Relaxed structures: Cu

The outermost plane of Cu on both faces of a (0001) film of Cu was replaced by Pd, Ag or Au. The film has 7 atoms in its cell. They relaxed, at the in-plane lattice that an earlier step gave it.

A (0001) film of Cu, about 15 Å thick, relaxed in PBE (VASP):
7
Lattice="2.5778 0 0 -1.2889 2.2324 0 0 0 25.5742" pbc="T T F"
Cu 0 1.488 6.543
Cu 0 0 8.611
Cu 1.289 0.744 10.694
Cu 0 0 12.787
Cu 0 1.488 14.88
Cu 0 0 16.963
Cu 1.289 0.744 19.031

A (0001) film of Cu, about 15 Å thick, with Pd for the outermost Cu, relaxed in PBE (VASP):
7
Lattice="2.5778 0 0 -1.2889 2.2324 0 0 0 25.5468" pbc="T T F"
Pd 0 1.488 6.383
Cu 0 0 8.593
Cu 1.289 0.744 10.681
Cu 0 0 12.773
Cu 0 1.488 14.866
Cu 0 0 16.954
Pd 1.289 0.744 19.164

A (0001) film of Cu, about 15 Å thick, with Ag for the outermost Cu, relaxed in PBE (VASP):
7
Lattice="2.5778 0 0 -1.2889 2.2324 0 0 0 25.5468" pbc="T T F"
Ag 0 1.488 6.213
Cu 0 0 8.605
Cu 1.289 0.744 10.682
Cu 0 0 12.773
Cu 0 1.488 14.864
Cu 0 0 16.942
Ag 1.289 0.744 19.334

A (0001) film of Cu, about 15 Å thick, with Au for the outermost Cu, relaxed in PBE (VASP):
7
Lattice="2.5778 0 0 -1.2889 2.2324 0 0 0 25.5468" pbc="T T F"
Au 0 1.488 6.132
Cu 0 0 8.599
Cu 1.289 0.744 10.677
Cu 0 0 12.773
Cu 0 1.488 14.87
Cu 0 0 16.948
Au 1.289 0.744 19.415
